Crystal record: TaNb2Al9 (Immm)

The starting structure is that of NbAl3 (I4/mmm), with 1/3 of the Nb replaced by Ta in one ordered arrangement.

VASP relaxed the cell in r2SCAN, with PBE PAW potentials (Al, Nb_sv, Ta_pv), a 450 eV cutoff, Gaussian smearing of 0.1 eV. A copy was also relaxed with PBEsol (GPAW) and the machine-learned potential MACE-MPA-0.

Computing times, on virtual CPUs of a shared Intel Xeon server
Method | k-points | One run
r2SCAN (VASP) | 9×9×9 | not given
r2SCAN (GPAW) | 9×9×9 | 8.7 min on 8 CPUs
PBEsol (GPAW) | 9×9×9 | 3.6 min on 6 CPUs
MACE-MPA-0 | n/a | under 1 s on 1 CPU
One run is the wall time to compute the 12-atom cell from scratch, at fixed geometry with those k-points, plus any analysis of its bands, orbitals and charges, which differs between methods.

The density of states is a broadened average over interpolated bands, and can be 20% or more from the value at the Fermi level itself.

Formation energy (eV/atom): r2SCAN gives −0.451, PBEsol gives −0.392, MACE-MPA-0 gives −0.409
Volume per atom (Å³): r2SCAN gives 15.68, PBEsol gives 15.67, MACE-MPA-0 gives 15.38
Bulk modulus (GPa): MACE-MPA-0 gives 161
Density of states within 0.4 eV of E_F (states/eV per atom): r2SCAN gives 0.16, PBEsol gives 0.18

It has no band gap in r2SCAN, and the states at the Fermi level are mainly Nb d and Ta d.

At 0 K, MACE-MPA-0 finds no imaginary vibration in a supercell of 24 atoms.

The crystal is orthorhombic (Immm). Its primitive cell in extended XYZ format, in Å:
12
Lattice="-3.8318 0 0 -1.9159 4.2727 -5.7464 -1.9159 -4.2727 -5.7464" pbc="T T T"
Al -5.748 0 -7.667
Al -1.916 2.13 -5.746
Al -3.832 2.133 -7.659
Al -1.916 0 0
Al -3.832 -2.133 -3.834
Al -1.916 -2.13 -5.746
Al -1.916 0 -3.826
Al -3.832 -2.133 -7.659
Al -3.832 2.133 -3.834
Nb -3.832 0 -1.912
Nb -3.832 0 -9.581
Ta -3.832 0 -5.746